Crystal record: WIr3Co2 (C2/m)

The starting structure is that of IrCo (R-3m), with 1/3 of the Co replaced by W in one ordered arrangement.

How was it computed?
Structure relaxed by PBEsol in the program VASP. Also run on that structure: r2SCAN (VASP) and BEEF-vdW (VASP). Relaxed separately: the machine-learned potential MACE-MPA-0.

Computing times, on virtual CPUs of a shared Intel Xeon server
Method | k-points | One run
PBEsol (VASP) | 15×15×6 | not given
BEEF-vdW (VASP) | 15×15×6 | not given
r2SCAN (VASP) | 15×15×6 | not given
MACE-MPA-0 | n/a | under 1 s on 1 CPU
PBEsol+DMFT (w2dynamics) | 14×14×14 | 10 min on 16 CPUs
One run is the wall time to compute the 6-atom cell from scratch, at fixed geometry with those k-points, plus any analysis of its bands, orbitals and charges, which differs between methods. DMFT's k-points and times are for primitive cells, which can have fewer atoms, and one run covers its bands and all the iterations of its loop.

BEEF-vdW is a GGA with nonlocal correlation for dispersion forces, fitted with surface chemistry in mind. The density of states is a broadened average over interpolated bands, and can be 20% or more from the value at the Fermi level itself. The spins were started parallel, and another order may lie lower. The k-mesh alone can make changes of about 3% in the density of states, so its trend here is hardly resolved.

Where are the atoms?
Monoclinic, C2/m (No. 12), with a = 8.706 Å, b = 2.678 Å, c = 7.474 Å, β = 114.6°
Co 4i (0.166, 0, 0.340)
W 2b (0, 1/2, 0)
Ir 4i (0.167, 0, 0.824), 2d (0, 1/2, 1/2)

What does the calculation predict?
Property | Method and value
Formation energy (eV/atom) | PBEsol gives −0.042, MACE-MPA-0 gives −0.024
Spin moment per atom (μB) | PBEsol gives 0.36, r2SCAN gives 0.58, BEEF-vdW gives 0.43
Volume per atom (Å³) | PBEsol gives 13.20, MACE-MPA-0 gives 13.67
Bulk modulus (GPa) | MACE-MPA-0 gives 284
Density of states at E_F (states/eV per atom) | PBEsol gives 1.15, r2SCAN gives 0.91, BEEF-vdW gives 1.11

It has no band gap in PBEsol, and the states at the Fermi level are mainly Co d and Ir d. In Quantum ESPRESSO, PBEsol gives a spin moment per atom of 0.43 μB. Dynamical mean-field theory (PBEsol+DMFT in w2dynamics; U = 7.3 eV and J = 0.88 eV on Co d) describes the paramagnet at 600 K. Such results depend on U and J. The paramagnet is a Fermi liquid. It has a mass enhancement of 1.4 and no large unscreened d moment.

What is known of its stability?
At 0 K, MACE-MPA-0 finds no imaginary vibration in a supercell of 48 atoms.